FeAg9Zn2 (P4/mmm)

FeAg9Zn2 was built from FePd9Zn2 (P4/mmm) by replacing Pd by Ag.

We optimised the atoms and lattice with plane-wave PBEsol in GPAW, keeping the symmetry. We then ran r2SCAN (VASP) on the result. For comparison we relaxed it with the machine-learned potential PET-OMat-S.

Computing times, on virtual CPUs of a shared AMD EPYC server
Method | k-points | One run
PBEsol (GPAW) | 8×8×3 | 6.6 min on 8 CPUs
r2SCAN (VASP) | 8×8×3 | not given
PET-OMat-S | n/a | under 1 s on 1 CPU
PBEsol+DMFT (w2dynamics) | 10×10×4 | not given
One run is the wall time to compute the 12-atom cell from scratch, at fixed geometry with those k-points, plus any analysis of its bands, orbitals and charges, which differs between methods. DMFT's k-points and times are for primitive cells, which can have fewer atoms, and one run covers its bands and all the iterations of its loop.

The density of states is a broadened average over interpolated bands, and can be 20% or more from the value at the Fermi level itself. The spins were started parallel, and another order may lie lower.

{"space_group": "P4/mmm (No. 123)", "abc_angstrom": [3.992, 3.992, 11.961], "angles": [90, 90, 90], "sites": [["Fe", "1a", 0, 0, 0], ["Zn", "2g", 0, 0, 0.3326], ["Ag", "1c", 0.5, 0.5, 0], ["Ag", "2e", 0, 0.5, 0.5], ["Ag", "2h", 0.5, 0.5, 0.3324], ["Ag", "4i", 0, 0.5, 0.165]]}

Formation energy (eV/atom): PBEsol gives 0.094, PET-OMat-S gives 0.081
Spin moment per atom (μB): PBEsol gives 0.26, r2SCAN gives 0.26
Volume per atom (Å³): PBEsol gives 15.89, PET-OMat-S gives 16.93
Bulk modulus (GPa): PET-OMat-S gives 91
Density of states within 0.4 eV of E_F (states/eV per atom): PBEsol gives 0.57, r2SCAN gives 0.48

It has no band gap in PBEsol. Dynamical mean-field theory (PBEsol+DMFT in w2dynamics; U = 6.6 eV and J = 0.82 eV on Fe d) describes the paramagnet at 600 K. Such results depend on U and J. The paramagnet is a metal whose carriers scatter off the localised d electrons of Fe, so no mass enhancement is given. It has unscreened d moments of up to 2.8 μB.

At 0 K, PET-OMat-S finds no imaginary vibration in a supercell of 48 atoms. In PBEsol it is unstable against its elements.